Pb2HfNbS6 (Pmm2)

This crystal was derived from Pb2HfTiO6 (Pmm2; itself made from BaTiO3 by substitution) by replacing O by S, then replacing Ti by Nb.

Method
VASP relaxed the cell in PBE, with PBE PAW potentials (S, Nb_sv, Hf_pv, Pb_d), a 450 eV cutoff, Gaussian smearing of 0.1 eV. A copy was also relaxed with the machine-learned potential PET-OMat-S.

Computing times, on virtual CPUs of a shared server
Method | k-points | One run
PBE (VASP) | 7×4×6 | 4.2 min on 2 CPUs
PET-OMat-S | n/a | under 1 s on 1 CPU
One run is the wall time to compute the 10-atom cell from scratch, at fixed geometry with those k-points, plus any analysis of its bands, orbitals and charges, which differs between methods.

A machine-learned potential finds that this structure, once disturbed, distorts and gains at least 56 meV per atom. The density of states is a broadened average over interpolated bands, and can be 20% or more from the value at the Fermi level itself. The orbitals' densities at the program's own Fermi level add up to more than the PBE density of states. Two such values in three are over 10% too low, and some by half. The formation energy's elemental references include the S8 molecule.

Properties
Formation energy (eV/atom): PBE gives −0.817, PET-OMat-S gives −0.815
Volume per atom (Å³): PBE gives 25.40, PET-OMat-S gives 25.62
Density of states at E_F (states/eV per atom): PBE gives 0.26

It has no band gap in PBE, and the states at the Fermi level are mainly Nb d.

Stability
At 0 K, PET-OMat-S finds almost no stiffness against one strain.

Structure
The crystal is orthorhombic (Pmm2). Its primitive cell in POSCAR format:
Pb2HfNbS6
1.0
4.878 0 0
0 9.7335 0
0 0 5.3489
S Nb Hf Pb
6 1 1 2
Direct
0.5 0 0.9868
0 0.2461 0.0031
0 0 0.4717
0.5 0.5 0.9949
0 0.7539 0.0031
0 0.5 0.458
0 0 0.8843
0 0.5 0.8942
0.5 0.2561 0.292
0.5 0.7439 0.292